Computed properties of AgRbK2Cl4 (P2/m)

This crystal was modelled from CsRbK2Cl4 (P2/m) by replacing Cs by Ag.

HSE06: hybrid DFT (VASP), gave the structure
r2SCAN: meta-GGA DFT (VASP), relaxed for itself
PET-MAD-S 1.6: machine-learned potential, relaxed for itself

Computing times, on virtual CPUs of a shared Intel Xeon server
Method | k-points | One run
HSE06 (VASP) | 2×3×2 | 5.3 min on 2 CPUs
r2SCAN (VASP) | 4×6×4 | 5.4 min on 1 CPU
DD-RSH-CAM (VASP) | 2×3×2 | 4.7 min on 2 CPUs
HSE06+BSE (VASP) | 3×5×3 | 21 min on 16 CPUs
PET-MAD-S 1.6 | n/a | under 1 s on 1 CPU
One run is the wall time to compute the 8-atom cell from scratch, at fixed geometry with those k-points, plus any analysis of its bands, orbitals and charges, which differs between methods. One run of DD-RSH-CAM (VASP) leaves out the run for its permittivity. Semilocal runs correct the energies, forces and stresses of HSE06 (VASP) for a coarse k-mesh, and a single run's time leaves them out. The time of a method with +BSE in its name includes its semilocal bands and screening, but not the run whose gap it borrows.

Optical values are for the mean permittivity over polarisations, from direct transitions, broadened by 0.1 eV or more, and lack excitons, local fields and phonons. They have a k-mesh of their own (6×10×6), which can leave them a few per cent off. For HSE06 they come from its own bands, often on a coarser mesh. The onset of absorption is not the band gap. In tests on known crystals, it was typically 23% too low in PBEsol and 8% too low in r2SCAN, but 9% too high with the hybrid HSE06. In tests on transparent crystals, the index at 589 nm was typically 11% too high in PBEsol and 6% too high in r2SCAN, and 3 or 4% off with the hybrid HSE06. The HSE06 k-mesh is coarse, which can put its gap about 0.1 eV off.

Property | HSE06 | r2SCAN | PET-MAD-S 1.6
Band gap (eV) | 4.50 | 3.44 | n/a
Formation energy (eV/atom) | −1.654 | −1.770 | −1.806
Volume per atom (Å³) | 31.74 | 29.91 | 29.57
Onset of strong absorption (10 per μm), in eV | 6.30 | 5.50 | n/a
Reflectance at 589 nm (%) | 5.3 | 6.6 | n/a
Refractive index at 589 nm | 1.60 | 1.69 | n/a

In HSE06 the gap is indirect; the valence edge is mainly Cl p and Ag d; the conduction edge is mainly Ag s and Cl s. The hybrid DD-RSH-CAM in the program VASP disagrees on the band gap, giving 6.80 eV. Excitons were added by the Bethe-Salpeter equation (HSE06+BSE, in VASP), on PBEsol bands moved rigidly to the gap of HSE06. In tests, such excitons' binding energies lay up to 35% above those of published calculations. The ions are held still. In a polar crystal their screening weakens the real binding, at times severalfold if it is well under 1 eV. The equation's k-mesh and limited bands can put its refractive index 5% off, or 10% near the absorption edge. HSE06's gap is often 1 to 3 eV too narrow in a wide-gap crystal, and about 1 eV in a thin film, which puts the excitons too low by as much, and an index up to 15% too high. In HSE06+BSE, the lowest direct exciton's binding energy is 1.47 eV and the mean refractive index at 589 nm is 1.79. The binding energy counts from the smallest direct gap, and that exciton is dark or weak.

At 0 K, PBEsol in the program VASP finds it unstable, with imaginary vibration at the zone centre (down to 44i cm⁻¹).

data_AgRbK2Cl4
_symmetry_space_group_name_H-M 'P2/m'
_symmetry_Int_Tables_number 10
_cell_length_a 7.577
_cell_length_b 4.577
_cell_length_c 7.656
_cell_angle_alpha 90
_cell_angle_beta 107.02
_cell_angle_gamma 90
loop_
_atom_site_label
_atom_site_fract_x
_atom_site_fract_y
_atom_site_fract_z
Cl1 0.7862 0 0.1993
Cl2 0.2754 0.5 0.265
K1 0.5 0.5 0
K2 0.5 0 0.5
Rb1 0 0.5 0.5
Ag1 0 0 0

K has 6 Cl at 3.01 to 3.60 Å; Rb has 6 Cl at 3.13 to 3.31 Å.